Relaxed structures: KLaTi2O6

Hydrostatic pressure was applied to KLaTi2O6. The atoms and the lattice relaxed at each pressure.

KLaTi2O6 (Amm2), at 2 GPa, relaxed in PBE (GPAW):
{"group": "Amm2", "cell": {"a": 7.857, "b": 5.55, "c": 5.556}, "sites": [["K", "2b", 0.5, 0, 0.9999], ["La", "2a", 0, 0, 0.0059], ["O", "2a", 0, 0, 0.4854], ["O", "2b", 0.5, 0, 0.4943], ["O", "8f", 0.2294, 0.2496, 0.7411], ["Ti", "4c", 0.2565, 0, 0.505]]}

KLaTi2O6 (Amm2), at 4 GPa, relaxed in PBE (GPAW):
{"group": "Amm2", "cell": {"a": 7.841, "b": 5.522, "c": 5.522}, "sites": [["K", "2b", 0.5, 0, 0.9971], ["La", "2a", 0, 0, 0.9988], ["O", "2a", 0, 0, 0.493], ["O", "2b", 0.5, 0, 0.4954], ["O", "8f", 0.2297, 0.25, 0.7445], ["Ti", "4c", 0.2568, 0, 0.4987]]}

KLaTi2O6 (started in Amm2), at 8 GPa, relaxed in PBE (GPAW):
{"group": "P4/mmm", "cell": {"a": 3.877, "c": 7.796}, "sites": [["K", "1d", 0.5, 0.5, 0.5], ["La", "1c", 0.5, 0.5, 0], ["O", "1a", 0, 0, 0], ["O", "1b", 0, 0, 0.5], ["O", "4i", 0, 0.5, 0.2301], ["Ti", "2g", 0, 0, 0.2571]]}
